Relaxed structures: HgCN2

In HgCN2, one N atom in 16 (3-fold site) was replaced by Ge, As or Se. All runs used one cell of 32 atoms, in which the atoms and the lattice relaxed.

HgCN2 (P21/c), relaxed in rVV10 (our DFT code):
{"group": "P2_1/c", "cell": {"a": 5.533, "b": 7.096, "c": 6.875, "beta": 111.06}, "sites": [["C", "4e", 0.4353, 0.6355, 0.7755], ["Hg", "4e", 0.0058, 0.1164, 0.253], ["N", "4e", 0.185, 0.6361, 0.7025], ["N", "4e", 0.3335, 0.1326, 0.6652]]}

Ge substituting for N (3-fold site) in HgCN2 (P21/c), 1 in 16, relaxed in rVV10 (our DFT code):
32
Lattice="-2.7405 0.0575 -6.4132 5.6482 7.431 -0.06 5.5584 -7.3619 0.0926" pbc="T T T"
N 4.13 -2.561 -5.442
N 4.168 4.68 -5.33
Ge 3.237 -6.345 -5.237
N 3.211 1.07 -5.222
C 5.236 -2.692 -4.99
C 5.305 4.886 -5.006
Hg 2.087 -0.723 -4.898
Hg 2.035 2.829 -4.87
Hg 2.021 -4.244 -4.827
Hg 7.655 -0.99 -4.709
C 4.371 1.087 -4.63
N 0.868 -2.411 -4.527
N 6.392 -2.79 -4.439
N 5.471 1.115 -4.172
C -0.787 0.968 -4.083
N 0.168 0.834 -3.421
N 2.945 -0.691 -2.324
N 8.315 -0.904 -2.181
N 2.115 2.891 -2.132
C 4.076 -0.825 -1.918
N 7.482 2.773 -1.895
C 9.439 -1.099 -1.754
Hg 6.454 0.89 -1.683
Hg 6.369 -2.811 -1.628
C 3.245 2.876 -1.562
Hg 6.193 4.437 -1.604
C 3.054 -4.462 -1.45
N 5.261 -0.937 -1.481
N 5.016 6.141 -1.321
Hg 1.407 0.533 -1.178
N 4.187 -4.242 -1.14
N 4.332 2.743 -1.036

Ge substituting for N (3-fold site) in HgCN2 (P21/c), 1 in 16, relaxed in r2SCAN+rVV10 (VASP):
32
Lattice="-2.7185 0.0848 -6.2387 5.554 7.3065 -0.0701 5.5446 -7.2986 0.1087" pbc="T T T"
N 4.091 -2.497 -5.327
N 3.15 1.055 -5.106
N 4.054 4.579 -5.116
Ge 3.279 -6.244 -5.035
C 5.192 -2.64 -4.876
Hg 2.049 -0.716 -4.772
Hg 1.984 2.803 -4.762
C 5.201 4.773 -4.841
Hg 2.029 -4.196 -4.71
Hg 7.611 -0.986 -4.552
C 4.305 1.084 -4.53
N 0.865 -2.401 -4.413
N 6.334 -2.759 -4.328
N 5.405 1.132 -4.083
C -0.768 0.979 -3.906
N 0.181 0.79 -3.254
N 2.907 -0.717 -2.281
N 2.106 2.866 -2.164
N 8.208 -0.929 -2.079
C 4.046 -0.848 -1.896
N 7.388 2.725 -1.827
C 9.324 -1.144 -1.653
Hg 6.391 0.853 -1.661
Hg 6.326 -2.83 -1.579
C 3.208 2.794 -1.57
N 5.226 -0.96 -1.493
Hg 6.086 4.346 -1.54
C 3.048 -4.367 -1.408
N 4.905 6.019 -1.239
N 4.18 -4.136 -1.119
Hg 1.493 0.444 -1.057
N 4.276 2.612 -1.023

As substituting for N (3-fold site) in HgCN2 (P21/c), 1 in 16, relaxed in rVV10 (our DFT code):
32
Lattice="-2.8675 0.0392 -6.8633 5.5339 7.1685 0.0936 5.5549 -7.1832 0.174" pbc="T T T"
As 3.029 -6.166 -5.77
N 4.005 4.628 -5.717
N 4.05 -2.602 -5.608
N 3.179 1.028 -5.397
C 5.094 4.744 -5.229
C 5.116 -2.69 -5.071
Hg 2.045 -0.761 -5.126
Hg 1.965 2.775 -5.112
Hg 1.786 -4.212 -4.892
C -1.037 1.044 -4.756
N 0.704 -2.351 -4.725
Hg 7.435 -0.969 -4.655
C 4.262 1.054 -4.673
N 6.239 -2.77 -4.429
N 0.012 1.054 -4.235
N 5.288 1.089 -4.069
N 2.86 -0.958 -2.3
N 8.342 -0.989 -2.165
N 1.968 2.63 -2.045
C 3.936 6.151 -1.986
Hg 0.884 0.736 -1.88
C 3.952 -1.001 -1.814
N 7.366 2.558 -1.818
Hg 6.229 4.333 -1.563
N 5.144 6.132 -1.562
C 3.053 -4.574 -1.467
Hg 6.276 -2.833 -1.509
Hg 6.251 0.765 -1.518
C 3.091 2.65 -1.408
N 5.115 -1.037 -1.242
N 4.189 -4.541 -1.104
N 4.157 2.658 -0.86
